Relaxed structures: TiO2

In TiO2, every Ti atom was replaced by Si, Ge or Hf. Each began in the structure of TiO2, and the atoms and the lattice relaxed within its symmetry.

GeO2 (P42/mnm), held on the lattice of TiO2, relaxed in PBEsol (VASP):
{"group": "P4_2/mnm", "cell": {"a": 4.594, "c": 2.943}, "sites": [["Ge", "2b", 0, 0, 0.5], ["O", "4g", 0.1896, 0.8104, 0]]}
